Relaxed structures: Pb3Ge5

In Pb3Ge5, a fraction x of the Ge atoms was replaced by Si. Every composition used one cell of 8 atoms with 5 of these sites, and the atoms and the lattice relaxed.

Pb3Ge5 (Pmm2), relaxed in BEEF-vdW (VASP):
{"group": "Pmm2", "cell": {"a": 4.307, "b": 8.997, "c": 6.55}, "sites": [["Ge", "1a", 0, 0, 0.97], ["Ge", "2g", 0, 0.228, 0.7399], ["Ge", "2h", 0.5, 0.2347, 0.5231], ["Pb", "1b", 0, 0.5, 0.9661], ["Pb", "1c", 0.5, 0, 0.2375], ["Pb", "1d", 0.5, 0.5, 0.3005]]}

Pb3Ge5 (Pmm2), relaxed in HSE12s (our DFT code):
{"group": "Pmm2", "cell": {"a": 4.22, "b": 8.787, "c": 6.31}, "sites": [["Ge", "1a", 0, 0, 0.9724], ["Ge", "2g", 0, 0.2297, 0.7408], ["Ge", "2h", 0.5, 0.2359, 0.5211], ["Pb", "1b", 0, 0.5, 0.9678], ["Pb", "1c", 0.5, 0, 0.2386], ["Pb", "1d", 0.5, 0.5, 0.2972]]}

Pb3Ge5 (Pmm2), relaxed in optB88-vdW (CP2K):
{"group": "Pmm2", "cell": {"a": 4.32, "b": 8.952, "c": 6.469}, "sites": [["Ge", "1a", 0, 0, 0.9728], ["Ge", "2g", 0, 0.23, 0.7407], ["Ge", "2h", 0.5, 0.2359, 0.5208], ["Pb", "1b", 0, 0.5, 0.9705], ["Pb", "1c", 0.5, 0, 0.2375], ["Pb", "1d", 0.5, 0.5, 0.296]]}

Pb3SiGe4 (Pmm2), relaxed in PBEsol (our DFT code):
{"group": "Pmm2", "cell": {"a": 4.188, "b": 8.689, "c": 6.286}, "sites": [["Ge", "2g", 0, 0.2243, 0.7427], ["Ge", "2h", 0.5, 0.2323, 0.5228], ["Pb", "1b", 0, 0.5, 0.9666], ["Pb", "1c", 0.5, 0, 0.2301], ["Pb", "1d", 0.5, 0.5, 0.301], ["Si", "1a", 0, 0, 0.9714]]}

Pb3SiGe4 (Pmm2), relaxed in HSE06 (our DFT code):
{"group": "Pmm2", "cell": {"a": 4.2, "b": 8.731, "c": 6.28}, "sites": [["Ge", "2g", 0, 0.2249, 0.7434], ["Ge", "2h", 0.5, 0.2329, 0.5215], ["Pb", "1b", 0, 0.5, 0.9673], ["Pb", "1c", 0.5, 0, 0.2304], ["Pb", "1d", 0.5, 0.5, 0.3005], ["Si", "1a", 0, 0, 0.9721]]}

Pb3Si3Ge2 (Pmm2), relaxed in PBEsol (our DFT code) (doubtful: two programs disagree under PBEsol):
{"group": "Pmm2", "cell": {"a": 4.077, "b": 8.629, "c": 6.252}, "sites": [["Ge", "2g", 0, 0.2221, 0.7374], ["Pb", "1b", 0, 0.5, 0.9608], ["Pb", "1c", 0.5, 0, 0.238], ["Pb", "1d", 0.5, 0.5, 0.3099], ["Si", "1a", 0, 0, 0.9709], ["Si", "2h", 0.5, 0.232, 0.5228]]}

Pb3Si3Ge2 (Pmm2), relaxed in BEEF-vdW (VASP):
{"group": "Pmm2", "cell": {"a": 4.127, "b": 8.863, "c": 6.437}, "sites": [["Ge", "2g", 0, 0.2188, 0.7367], ["Pb", "1b", 0, 0.5, 0.9576], ["Pb", "1c", 0.5, 0, 0.2364], ["Pb", "1d", 0.5, 0.5, 0.3165], ["Si", "1a", 0, 0, 0.9683], ["Si", "2h", 0.5, 0.2297, 0.5239]]}

Pb3Si3Ge2 (Pmm2), relaxed in HSE06 (our DFT code):
{"group": "Pmm2", "cell": {"a": 4.121, "b": 8.642, "c": 6.211}, "sites": [["Ge", "2g", 0, 0.2242, 0.7378], ["Pb", "1b", 0, 0.5, 0.966], ["Pb", "1c", 0.5, 0, 0.2372], ["Pb", "1d", 0.5, 0.5, 0.3065], ["Si", "1a", 0, 0, 0.9715], ["Si", "2h", 0.5, 0.2333, 0.5216]]}

Pb3Si3Ge2 (Pmm2), relaxed in HSE12s (our DFT code):
{"group": "Pmm2", "cell": {"a": 4.119, "b": 8.633, "c": 6.198}, "sites": [["Ge", "2g", 0, 0.2243, 0.7378], ["Pb", "1b", 0, 0.5, 0.9661], ["Pb", "1c", 0.5, 0, 0.2373], ["Pb", "1d", 0.5, 0.5, 0.3062], ["Si", "1a", 0, 0, 0.9716], ["Si", "2h", 0.5, 0.2335, 0.5216]]}

Pb3Si3Ge2 (Pmm2), relaxed in optB88-vdW (CP2K):
{"group": "Pmm2", "cell": {"a": 4.184, "b": 8.783, "c": 6.334}, "sites": [["Ge", "2g", 0, 0.223, 0.7377], ["Pb", "1b", 0, 0.5, 0.967], ["Pb", "1c", 0.5, 0, 0.2357], ["Pb", "1d", 0.5, 0.5, 0.3073], ["Si", "1a", 0, 0, 0.9718], ["Si", "2h", 0.5, 0.2326, 0.5213]]}

Pb3Si4Ge (Pm), relaxed in PBEsol (our DFT code):
{"group": "Pm", "cell": {"a": 6.264, "b": 4.002, "c": 8.599, "beta": 90.03}, "sites": [["Ge", "1a", 0.7369, 0, 0.7802], ["Pb", "1a", 0.9521, 0, 0.4966], ["Pb", "1b", 0.2392, 0.5, 0.0028], ["Pb", "1b", 0.3141, 0.5, 0.4973], ["Si", "1a", 0.7378, 0, 0.2196], ["Si", "1a", 0.9672, 0, 0.0046], ["Si", "1b", 0.5203, 0.5, 0.7692], ["Si", "1b", 0.5323, 0.5, 0.2297]]}

Pb3Si4Ge (Pm), relaxed in HSE06 (our DFT code):
{"group": "Pm", "cell": {"a": 6.186, "b": 4.084, "c": 8.583, "beta": 90.0}, "sites": [["Ge", "1a", 0.7371, 0, 0.7764], ["Pb", "1a", 0.9625, 0, 0.4966], ["Pb", "1b", 0.2376, 0.5, 0.0026], ["Pb", "1b", 0.3065, 0.5, 0.4974], ["Si", "1a", 0.7381, 0, 0.2235], ["Si", "1a", 0.9682, 0, 0.0046], ["Si", "1b", 0.5191, 0.5, 0.7665], ["Si", "1b", 0.5308, 0.5, 0.2324]]}

Pb3Si5 (Pmm2), relaxed in r2SCAN (our DFT code):
{"group": "Pmm2", "cell": {"a": 4.006, "b": 8.548, "c": 6.249}, "sites": [["Pb", "1b", 0, 0.5, 0.9524], ["Pb", "1c", 0.5, 0, 0.2384], ["Pb", "1d", 0.5, 0.5, 0.3119], ["Si", "1a", 0, 0, 0.9638], ["Si", "2g", 0, 0.2199, 0.7368], ["Si", "2h", 0.5, 0.2306, 0.5299]]}

Pb3Si5 (Pmm2), relaxed in PBEsol (our DFT code):
{"group": "Pmm2", "cell": {"a": 3.96, "b": 8.551, "c": 6.247}, "sites": [["Pb", "1b", 0, 0.5, 0.9477], ["Pb", "1c", 0.5, 0, 0.2397], ["Pb", "1d", 0.5, 0.5, 0.3153], ["Si", "1a", 0, 0, 0.9637], ["Si", "2g", 0, 0.2189, 0.7373], ["Si", "2h", 0.5, 0.2295, 0.5295]]}

Pb3Si5 (Pmm2), relaxed in BEEF-vdW (VASP):
{"group": "Pmm2", "cell": {"a": 3.996, "b": 8.731, "c": 6.405}, "sites": [["Pb", "1b", 0, 0.5, 0.9448], ["Pb", "1c", 0.5, 0, 0.239], ["Pb", "1d", 0.5, 0.5, 0.3195], ["Si", "1a", 0, 0, 0.9595], ["Si", "2g", 0, 0.2151, 0.7361], ["Si", "2h", 0.5, 0.228, 0.5325]]}

Pb3Si5 (Pmm2), relaxed in HSE06 (our DFT code):
{"group": "Pmm2", "cell": {"a": 4.05, "b": 8.509, "c": 6.16}, "sites": [["Pb", "1b", 0, 0.5, 0.959], ["Pb", "1c", 0.5, 0, 0.2378], ["Pb", "1d", 0.5, 0.5, 0.3063], ["Si", "1a", 0, 0, 0.9651], ["Si", "2g", 0, 0.2235, 0.7375], ["Si", "2h", 0.5, 0.2326, 0.5284]]}

Pb3Si5 (Pmm2), relaxed in HSE12s (our DFT code):
{"group": "Pmm2", "cell": {"a": 4.048, "b": 8.502, "c": 6.144}, "sites": [["Pb", "1b", 0, 0.5, 0.9591], ["Pb", "1c", 0.5, 0, 0.2378], ["Pb", "1d", 0.5, 0.5, 0.3061], ["Si", "1a", 0, 0, 0.9652], ["Si", "2g", 0, 0.2237, 0.7376], ["Si", "2h", 0.5, 0.2329, 0.5283]]}

Pb3Si5 (Pmm2), relaxed in optB88-vdW (CP2K):
{"group": "Pmm2", "cell": {"a": 4.018, "b": 8.682, "c": 6.34}, "sites": [["Pb", "1b", 0, 0.5, 0.9508], ["Pb", "1c", 0.5, 0, 0.237], ["Pb", "1d", 0.5, 0.5, 0.3164], ["Si", "1a", 0, 0, 0.9624], ["Si", "2g", 0, 0.2174, 0.7366], ["Si", "2h", 0.5, 0.2286, 0.5301]]}
